Triclinic Mg3Mn4Al2 from first principles

The starting structure is that of Mg3Cu4Al2 (C2/m), with Cu replaced by Mn.

VASP relaxed the atoms and the lattice in PBE, with PBE PAW potentials (Mg, Al, Mn_pv), a 520 eV cutoff, Gaussian smearing of 0.1 eV and 6×6×2 k-points along the computed cell's own vectors. The spins are collinear and spin–orbit coupling is left out, so no moment has an orbital part. An atom's moment is the part within a sphere round it, so the atoms' moments needn't add up to the cell's. In a test, such moments on V to Ni lay typically 0.2 to 0.4 μB from measured ordered moments. In a test, a search of spin orders like the one below ended with antiparallel spins for three in four known antiferromagnets, and with parallel ones for seven in eight ferromagnets.

Computing times, on virtual CPUs of a shared Intel Xeon server
Method | k-points | Work | Runs | Total CPU time
PBE (VASP) | 6×6×2 | 1 cell of 18 atoms, relaxed | 10 | 5.9 h
A total includes any relaxation, mostly from another method's geometry, and further runs for band edges, spin states, other properties or references, whose cells and meshes can differ.

The relaxed crystal lies within 0.1 Å of the higher symmetry C2/m. In a test of crystals so near a higher symmetry, about one in twenty had stopped over 1 meV per atom short of its minimum. The PBE formation energy is against the pure elements, each relaxed by the same method, and has no fitted corrections. In a test on known compounds, such values lay typically 0.05 eV per atom from measured enthalpies, and over 0.18 in one case of ten.

The crystal is triclinic (P-1). Its 18-atom cell in JSON:
{"lattice_angstrom": [[4.3463, -2.5937, 0.011], [4.3395, 2.5821, -0.0163], [-0.1528, -0.0638, 12.7331]], "species": ["Mg", "Mg", "Mg", "Mg", "Mg", "Mg", "Al", "Al", "Al", "Al", "Mn", "Mn", "Mn", "Mn", "Mn", "Mn", "Mn", "Mn"], "fractional": [[0.8325, 0.8319, 0.5446], [0.17, 0.165, 0.2118], [0.5045, 0.5051, 0.876], [0.1675, 0.1681, 0.4554], [0.4955, 0.4949, 0.124], [0.83, 0.835, 0.7882], [0.8245, 0.8158, 0.1676], [0.1755, 0.1842, 0.8324], [0.5, 0.5, 0.5], [0.0, 0.0, 0.0], [0.3282, 0.3376, 0.6648], [0.6718, 0.6624, 0.3352], [0.0, 0.5, 0.0], [0.3341, 0.8344, 0.6692], [0.6659, 0.1656, 0.3308], [0.1704, 0.6697, 0.3337], [0.5, 0.0, 0.0], [0.8296, 0.3303, 0.6663]]}

Spin moments in μB, in the same order of atoms:
PBE: −0.01 −0.01 0.00 −0.01 0.00 −0.01 −0.01 −0.01 −0.02 0.00 −2.39 −2.39 −2.32 2.82 2.82 2.77 2.48 2.77

Net spin moment of the 18-atom cell: PBE gives 6.66 μB
Formation energy: PBE gives 0.062 eV/atom
Volume: PBE gives 15.90 Å³ per atom

In PBE the state given has antiparallel spins that don't cancel, and no gap or one of under 0.1 eV. Its spins started with sizes of 4 μB on Mn. The crystal was first relaxed from a start with parallel spins, and two other patterns of signs were then tried at that geometry. The lower lay 24 meV per atom of Mn below the first state, so it was relaxed in its turn and is the one given. The first had parallel spins, with a net moment of 23.42 μB for this cell. An order that wasn't tried may lie lower. The relaxation kept the symmetry of the atoms and their starting spins. Any distortions of under 0.02 Å were then averaged out. The crystal started in the space group C2/m and ended in P-1. That change may belong to this one state at 0 K, and need not be seen in a sample.

As the formation energy is positive, the crystal is unstable against its elements in this method.